Trigonal RuCo4NiGa2 from first principles

This crystal was derived from RuCo4NiAl2 (R-3m; itself made from Co2NiAl by substitution) by replacing Al by Ga.

How was it computed?
The geometry is from r2SCAN (VASP, 450 eV cutoff) under symmetry constraints. Values from PBEsol (VASP) and the machine-learned potential PET-OMat-S follow a separate relaxation.

Computing times, on virtual CPUs of a shared AMD EPYC server
Method | k-points | One run
r2SCAN (VASP) | 11×11×11 | not given
PBEsol (VASP) | 11×11×11 | not given
PET-OMat-S | n/a | under 1 s on 1 CPU
PBEsol+DMFT (w2dynamics) | 10×10×10 | 18 min on 16 CPUs
One run is the wall time to compute the 8-atom cell from scratch, at fixed geometry with those k-points, plus any analysis of its bands, orbitals and charges, which differs between methods. DMFT's k-points and times are for primitive cells, which can have fewer atoms, and one run covers its bands and all the iterations of its loop.

r2SCAN tends to overstate a metal's moments. The density of states is a broadened average over interpolated bands, and can be 20% or more from the value at the Fermi level itself. The spins were started parallel, and another order may lie lower.

What does the calculation predict?
Formation energy (eV/atom): r2SCAN gives −0.108, PBEsol gives −0.063, PET-OMat-S gives −0.038
Spin moment per atom (μB): r2SCAN gives 1.00, PBEsol gives 0.86
Volume per atom (Å³): r2SCAN gives 11.83, PBEsol gives 11.55, PET-OMat-S gives 12.01
Bulk modulus (GPa): PET-OMat-S gives 186
Density of states at E_F (states/eV per atom): r2SCAN gives 0.26, PBEsol gives 0.83

It has no band gap in r2SCAN. Dynamical mean-field theory (PBEsol+DMFT in w2dynamics; U = 7.3 eV and J = 0.88 eV on Co d; U = 8.5 eV and J = 0.93 eV on Ni d; U = 4.7 eV and J = 0.62 eV on Ru d) describes the paramagnet at 600 K. Such results depend on U and J. The paramagnet is a metal whose quasiparticles are damped, so its mass enhancement is rough. It has a mass enhancement of 2.4 and unscreened d moments of up to 0.8 μB.

What is known of its stability?
At 0 K, PET-OMat-S finds no imaginary vibration in a supercell of 32 atoms.

Where are the atoms?
The crystal is trigonal (R-3m). Its primitive cell in extended XYZ format, in Å:
8
Lattice="2.0314 3.5185 0 -2.0314 3.5185 0 0 -2.3457 6.6229" pbc="T T T"
Ga 0 0 4.953
Ga 0 4.691 1.67
Co 0 2.346 5.754
Co 0 2.346 0.869
Co 0 0 2.518
Co 0 4.691 4.105
Ni 0 2.346 3.311
Ru 0 0 0